Computed properties of Sn4GeSe5 (I4)

This crystal was built from Sn4GeTe5 (I4) by replacing Te by Se.

HSE06: hybrid DFT, gave the structure
r2SCAN: meta-GGA DFT, relaxed for itself
SevenNet-l3i5: machine-learned potential, relaxed for itself
r2SCAN+rVV10: meta-GGA DFT, at the HSE06 geometry

Computing times, on virtual CPUs of a shared AMD EPYC server
Method | k-points | One run
HSE06 | 5×5×5 | 2 min on 6 CPUs
r2SCAN | 5×5×5 | 1.7 min on 1 CPU
r2SCAN+rVV10 | 5×5×5 | 71 s on 1 CPU
DD-RSH-CAM | 3×3×3 | 56 s on 2 CPUs
SevenNet-l3i5 | n/a | under 1 s on 1 CPU
One run is the wall time to compute the 10-atom cell from scratch, at fixed geometry with those k-points, plus any analysis of its bands, orbitals and charges, which differs between methods. One run of DD-RSH-CAM leaves out the run for its permittivity.

data_Sn4GeSe5
_symmetry_space_group_name_H-M 'I4'
_symmetry_Int_Tables_number 79
_cell_length_a 9.419
_cell_length_b 9.419
_cell_length_c 6.017
_cell_angle_alpha 90
_cell_angle_beta 90
_cell_angle_gamma 90
loop_
_atom_site_label
_atom_site_fract_x
_atom_site_fract_y
_atom_site_fract_z
Ge1 0 0 0.4764
Sn1 0.3978 0.2 0.4946
Se1 0 0 0.049
Se2 0.401 0.2105 0.0238

Sn has 6 Se at 2.83 to 3.19 Å; Ge has 6 Se at 2.57 to 3.45 Å.

Property | Method and value
Band gap (eV) | HSE06 gives 0.61, r2SCAN gives 0.55, r2SCAN+rVV10 gives 0.51
Formation energy (eV/atom) | HSE06 gives −0.342, r2SCAN gives −0.353, SevenNet-l3i5 gives −0.390
Volume per atom (Å³) | HSE06 gives 26.69, r2SCAN gives 26.77, SevenNet-l3i5 gives 27.25
Harmonic-mean electron mass (m_e) | r2SCAN gives 0.188
Harmonic-mean hole mass (m_e) | r2SCAN gives 0.25
Highest TO phonon at Γ (cm⁻¹) | r2SCAN gives 166, SevenNet-l3i5 gives 131

In HSE06 the gap is nearly direct.

A sample of this composition has been made, with a cell that fits Pnma (Gharsallah et al., 2016).

The polar vibrations of monochalcogenides of Ge, Sn or Pb are sensitive to the pseudopotential, the basis and, with a narrow gap or none, the k-mesh. Under one functional, two programs can differ on them by tens of cm⁻¹, and even on whether the cell is stable, so a difference between methods needn't come from the functional. At 0 K, PBEsol in a DFT program finds no imaginary vibration at the zone centre, though r2SCAN finds it unstable, with imaginary vibration at the zone centre (down to 42i cm⁻¹).